Computed properties of InY4Zn2Al (R-3m)

InY4Zn2Al was built from MgY4Zn2Al (R-3m) by replacing Mg by In.

We optimised the atoms and lattice with plane-wave r2SCAN, keeping the symmetry. For comparison we relaxed it with the hybrid HSE06 and PBEsol.

Computing times, on virtual CPUs of a shared AMD EPYC server
Method | k-points | One run
r2SCAN | 8×8×8 | 62 s on 1 CPU
PBEsol | 8×8×8 | 42 s on 1 CPU
r2SCAN+D3(BJ) | 8×8×8 | 69 s on 1 CPU
HSE06 | 7×7×7 | 96 s on 8 CPUs
HISS | 7×7×7 | 2 min on 8 CPUs
One run is the wall time to compute the 8-atom cell from scratch, at fixed geometry with those k-points, plus any analysis of its bands, orbitals and charges, which differs between methods.

The resistivity is only the part that phonons cause in a perfect, ordered crystal, by the Boltzmann equation with harmonic phonons and no thermal expansion. In tests, half of 74 compounds measured 1.1 to 2 times r2SCAN's value, or 1.2 to 2.1 times PBEsol's, in part from their defects. A quarter measured more, carbides often several times as much, and a few about a third less than was computed. The mean over directions is the inverse of the mean conductivity, and is near a polycrystal's value. HSE06 tends to make a metal's bands too wide and its moments too large, so a GGA is often nearer to measurement.

{"space_group": "R-3m (No. 166, hexagonal axes)", "abc_angstrom": [5.132, 5.132, 25.172], "angles": [90, 90, 120], "sites": [["In", "3a", 0, 0, 0], ["Al", "3b", 0, 0, 0.5], ["Zn", "6c", 0, 0, 0.2492], ["Y", "6c", 0, 0, 0.1275], ["Y", "6c", 0, 0, 0.3777]]}

Property | Method and value
Formation energy (eV/atom) | r2SCAN gives −0.483, HSE06 gives −0.493, PBEsol gives −0.434
Volume per atom (Å³) | r2SCAN gives 23.92, HSE06 gives 24.05, PBEsol gives 23.11
Resistivity from phonons at 300 K (mean over directions), in μΩ cm | r2SCAN gives 51.1, PBEsol gives 54.9
Bulk modulus (GPa) | PBEsol gives 67

It has no band gap in r2SCAN, and the states at the Fermi level are mainly Y d. It has none in HSE06 or HISS either.

At 0 K, r2SCAN finds no imaginary vibration in a supercell of 64 atoms.